Relaxed structures: Mo3Sb7

The amount of Sn in Mo3Sb7 was varied, by putting it in place of one Sb atom (7-fold site) in cells of 40 and 20 atoms. In each cell the atoms and the lattice relaxed.

Mo3Sb7 (Im-3m), relaxed in r2SCAN (VASP):
{"group": "Im-3m", "cell": {"a": 9.62}, "sites": [["Mo", "12e", 0, 0, 0.3418], ["Sb", "12d", 0, 0.25, 0.5], ["Sb", "16f", 0.1608, 0.1608, 0.1608]]}

Mo3Sb7 (Im-3m), relaxed in LDA (CP2K):
{"group": "Im-3m", "cell": {"a": 9.518}, "sites": [["Mo", "12e", 0, 0, 0.3427], ["Sb", "12d", 0, 0.25, 0.5], ["Sb", "16f", 0.1616, 0.1616, 0.1616]]}

Sn substituting for Sb (7-fold site) in Mo3Sb7 (Im-3m), 3.57% Sn, relaxed in r2SCAN (VASP):
{"group": "R3m", "cell": {"a": 13.608, "c": 16.664}, "sites": [["Mo", "9b", 0.0998, 0.5499, 0.5521], ["Mo", "9b", 0.106, 0.553, 0.0534], ["Mo", "9b", 0.2186, 0.4372, 0.7815], ["Mo", "9b", 0.22, 0.44, 0.2799], ["Sb", "3a", 0, 0, 0.1609], ["Sb", "3a", 0, 0, 0.3388], ["Sb", "3a", 0, 0, 0.6566], ["Sb", "9b", 0.1076, 0.2153, 0.0542], ["Sb", "9b", 0.1084, 0.2168, 0.5542], ["Sb", "9b", 0.2108, 0.1054, 0.9459], ["Sb", "9b", 0.2133, 0.1067, 0.4466], ["Sb", "18c", 0.0029, 0.2515, 0.2516], ["Sb", "18c", 0.0848, 0.4158, 0.4154], ["Sn", "3a", 0, 0, 0.8382]]}

Sn substituting for Sb (7-fold site) in Mo3Sb7 (Im-3m), 3.57% Sn, relaxed in PBEsol (VASP):
{"group": "R3m", "cell": {"a": 13.496, "c": 16.53}, "sites": [["Mo", "9b", 0.1047, 0.5523, 0.5522], ["Mo", "9b", 0.1057, 0.5529, 0.053], ["Mo", "9b", 0.2174, 0.4348, 0.7807], ["Mo", "9b", 0.2192, 0.4384, 0.2804], ["Sb", "3a", 0, 0, 0.342], ["Sb", "3a", 0, 0, 0.6618], ["Sb", "3a", 0, 0, 0.8391], ["Sb", "9b", 0.1058, 0.2117, 0.0541], ["Sb", "9b", 0.107, 0.2139, 0.5536], ["Sb", "9b", 0.2159, 0.108, 0.9457], ["Sb", "9b", 0.2172, 0.1086, 0.4457], ["Sb", "18c", 0.0008, 0.2502, 0.2503], ["Sb", "18c", 0.0841, 0.4162, 0.416], ["Sn", "3a", 0, 0, 0.1629]]}

Sn substituting for Sb (7-fold site) in Mo3Sb7 (Im-3m), 3.57% Sn, relaxed in LDA (CP2K):
{"group": "R3m", "cell": {"a": 13.465, "c": 16.489}, "sites": [["Mo", "9b", 0.1008, 0.5504, 0.5521], ["Mo", "9b", 0.1053, 0.5526, 0.053], ["Mo", "9b", 0.2186, 0.4373, 0.7814], ["Mo", "9b", 0.2196, 0.4391, 0.2802], ["Sb", "3a", 0, 0, 0.1617], ["Sb", "3a", 0, 0, 0.3381], ["Sb", "3a", 0, 0, 0.6588], ["Sb", "9b", 0.1082, 0.2164, 0.0544], ["Sb", "9b", 0.1088, 0.2177, 0.5545], ["Sb", "9b", 0.2119, 0.106, 0.9454], ["Sb", "9b", 0.2147, 0.1074, 0.4463], ["Sb", "18c", 0.0019, 0.2509, 0.251], ["Sb", "18c", 0.0842, 0.4162, 0.416], ["Sn", "3a", 0, 0, 0.8375]]}

Sn substituting for Sb (7-fold site) in Mo3Sb7 (Im-3m), 7.14% Sn, relaxed in r2SCAN (VASP):
{"group": "R3m", "cell": {"a": 13.609, "c": 8.342}, "sites": [["Mo", "9b", 0.1017, 0.5508, 0.8933], ["Mo", "9b", 0.2196, 0.4392, 0.4395], ["Sb", "3a", 0, 0, 0.6851], ["Sb", "9b", 0.1087, 0.2174, 0.8907], ["Sb", "9b", 0.2102, 0.1051, 0.1078], ["Sb", "18c", 0.0006, 0.25, 0.4992], ["Sn", "3a", 0, 0, 0.3257]]}

Sn substituting for Sb (7-fold site) in Mo3Sb7 (Im-3m), 7.14% Sn, relaxed in PBEsol (VASP):
{"group": "R3m", "cell": {"a": 13.498, "c": 8.267}, "sites": [["Mo", "9b", 0.1017, 0.5509, 0.8937], ["Mo", "9b", 0.2193, 0.4387, 0.4391], ["Sb", "3a", 0, 0, 0.6844], ["Sb", "9b", 0.1091, 0.2182, 0.8903], ["Sb", "9b", 0.2106, 0.1053, 0.1079], ["Sb", "18c", 0.0005, 0.25, 0.4992], ["Sn", "3a", 0, 0, 0.3275]]}

Sn substituting for Sb (7-fold site) in Mo3Sb7 (Im-3m), 7.14% Sn, relaxed in LDA (CP2K):
{"group": "R3m", "cell": {"a": 13.463, "c": 8.246}, "sites": [["Mo", "9b", 0.1017, 0.5509, 0.8941], ["Mo", "9b", 0.2193, 0.4386, 0.4391], ["Sb", "3a", 0, 0, 0.6818], ["Sb", "9b", 0.1092, 0.2185, 0.8901], ["Sb", "9b", 0.211, 0.1055, 0.1087], ["Sb", "18c", 0.0006, 0.25, 0.4993], ["Sn", "3a", 0, 0, 0.3262]]}
